Relaxed structures: W2MoReS8

A uniaxial stress strained W2MoReS8 along [11-20]. Positive strain is tensile. The atoms and the rest of the lattice relaxed, so that the only stress is the imposed one.

W2MoReS8 (P3m1), -2.4% uniaxial strain along [11-20], relaxed in PBE+D3(BJ) (GPAW):
{"group": "Cm", "cell": {"a": 5.465, "b": 3.073, "c": 24.195, "beta": 90.01}, "sites": [["Mo", "2a", 0.4995, 0.5, 0.8762], ["Re", "2a", 0.3333, 0, 0.1243], ["S", "2a", 0.0021, 0, 0.5597], ["S", "2a", 0.0021, 0, 0.0585], ["S", "2a", 0.0021, 0, 0.6912], ["S", "2a", 0.0022, 0, 0.19], ["S", "2a", 0.3312, 0, 0.811], ["S", "2a", 0.3313, 0, 0.9416], ["S", "2a", 0.3313, 0, 0.3083], ["S", "2a", 0.3314, 0, 0.4398], ["W", "2a", 0.3338, 0, 0.6254], ["W", "2a", 0.4996, 0.5, 0.374]]}

W2MoReS8 (P3m1), -1.2% uniaxial strain along [11-20], relaxed in PBE+D3(BJ) (GPAW):
{"group": "Cm", "cell": {"a": 5.46, "b": 3.11, "c": 24.116, "beta": 90.0}, "sites": [["Mo", "2a", 0.4998, 0.5, 0.8765], ["Re", "2a", 0.3332, 0, 0.1243], ["S", "2a", 0.001, 0, 0.0588], ["S", "2a", 0.001, 0, 0.1895], ["S", "2a", 0.001, 0, 0.5598], ["S", "2a", 0.0011, 0, 0.6912], ["S", "2a", 0.3323, 0, 0.308], ["S", "2a", 0.3323, 0, 0.4394], ["S", "2a", 0.3323, 0, 0.8113], ["S", "2a", 0.3324, 0, 0.9418], ["W", "2a", 0.3336, 0, 0.6255], ["W", "2a", 0.4998, 0.5, 0.3737]]}

W2MoReS8 (P3m1), +1.2% uniaxial strain along [11-20], relaxed in PBE+D3(BJ) (GPAW):
{"group": "Cm", "cell": {"a": 5.445, "b": 3.186, "c": 23.987, "beta": 90.0}, "sites": [["Mo", "2a", 0.4997, 0.5, 0.123], ["Re", "2a", 0.1666, 0.5, 0.8756], ["S", "2a", 0.0013, 0, 0.3091], ["S", "2a", 0.0013, 0, 0.8113], ["S", "2a", 0.0013, 0, 0.9401], ["S", "2a", 0.0013, 0, 0.4401], ["S", "2a", 0.1653, 0.5, 0.5612], ["S", "2a", 0.1653, 0.5, 0.6923], ["S", "2a", 0.1656, 0.5, 0.0578], ["S", "2a", 0.1656, 0.5, 0.1881], ["W", "2a", 0.1671, 0.5, 0.3746], ["W", "2a", 0.4995, 0.5, 0.6268]]}

W2MoReS8 (P3m1), +2.4% uniaxial strain along [11-20], relaxed in PBE+D3(BJ) (GPAW):
{"group": "Cm", "cell": {"a": 5.434, "b": 3.224, "c": 23.93, "beta": 90.01}, "sites": [["Mo", "2a", 0.4992, 0.5, 0.8772], ["Re", "2a", 0.1666, 0.5, 0.1243], ["S", "2a", 0.0027, 0, 0.56], ["S", "2a", 0.0029, 0, 0.6909], ["S", "2a", 0.0031, 0, 0.0603], ["S", "2a", 0.0033, 0, 0.1881], ["S", "2a", 0.1636, 0.5, 0.3076], ["S", "2a", 0.1637, 0.5, 0.4386], ["S", "2a", 0.1641, 0.5, 0.8122], ["S", "2a", 0.1643, 0.5, 0.9423], ["W", "2a", 0.1677, 0.5, 0.6255], ["W", "2a", 0.4987, 0.5, 0.3731]]}

W2MoReS8 (P3m1), +2.4% uniaxial strain along [11-20], other dimensions held, relaxed in PBE+D3(BJ) (GPAW):
{"group": "Cm", "cell": {"a": 5.453, "b": 3.224, "c": 24.048, "beta": 90.0}, "sites": [["Mo", "2a", 0.4994, 0.5, 0.1227], ["Re", "2a", 0.1666, 0.5, 0.8756], ["S", "2a", 0.0023, 0, 0.3095], ["S", "2a", 0.0023, 0, 0.4396], ["S", "2a", 0.0028, 0, 0.9392], ["S", "2a", 0.0029, 0, 0.8123], ["S", "2a", 0.1641, 0.5, 0.5619], ["S", "2a", 0.1641, 0.5, 0.6921], ["S", "2a", 0.1645, 0.5, 0.1874], ["S", "2a", 0.1645, 0.5, 0.058], ["W", "2a", 0.1675, 0.5, 0.3746], ["W", "2a", 0.4989, 0.5, 0.627]]}
